Relaxed structures: CdMg3O4

In a sheet of CdMg3O4, every Mg atom was replaced by Cu, Zn or Pb. Each began in the structure of CdMg3O4, and the atoms and the in-plane lattice relaxed within its symmetry.

A sheet of CdMg3O4, relaxed in RPBE (SIESTA):
8
Lattice="4.1479 0 0 0 7.8566 0 0 0 15.316" pbc="T T F"
Cd 0 0 7.058
O 2.074 0 7.28
O 2.074 3.928 7.416
Mg 0 3.928 7.602
Mg 2.074 1.976 8.042
Mg 2.074 5.881 8.042
O 0 2.019 8.208
O 0 5.837 8.208

A sheet of CdCu3O4, relaxed in RPBE (SIESTA):
8
Lattice="4.021 0 0 0 8.0382 0 0 0 14.1055" pbc="T T F"
Cd 0 0 6.388
O 2.01 0 7.096
Cu 0 4.019 7.121
O 0 2.134 7.26
O 2.01 4.019 7.327
O 0 5.904 7.26
Cu 2.01 2.009 7.507
Cu 2.01 6.029 7.507

A sheet of CdZn3O4, relaxed in RPBE (SIESTA):
8
Lattice="4.186 0 0 0 7.641 0 0 0 14.1095" pbc="T T F"
Cd 0 0 6.459
O 2.093 0 6.597
O 2.093 3.82 6.777
Zn 0 3.82 7.167
Zn 2.093 1.919 7.487
Zn 2.093 5.722 7.487
O 0 1.931 7.754
O 0 5.71 7.754

A sheet of CdPb3O4, relaxed in PBEsol (VASP):
8
Lattice="4.2942 0 0 0 7.73 0 0 0 14.2904" pbc="T T F"
Pb 0 3.865 5.968
Cd 0 0 6.73
O 2.147 3.865 6.97
O 2.147 0 7.244
O 0 2.08 7.364
O 0 5.65 7.364
Pb 2.147 2.057 8.368
Pb 2.147 5.673 8.368

A sheet of CdPb3O4, relaxed in RPBE (SIESTA):
8
Lattice="4.4 0 0 0 8.1512 0 0 0 14.2904" pbc="T T F"
Pb 0 4.076 5.956
Cd 0 0 6.726
O 2.2 4.076 7.005
O 2.2 0 7.271
O 0 2.151 7.329
O 0 6 7.329
Pb 2.2 2.149 8.381
Pb 2.2 6.002 8.381
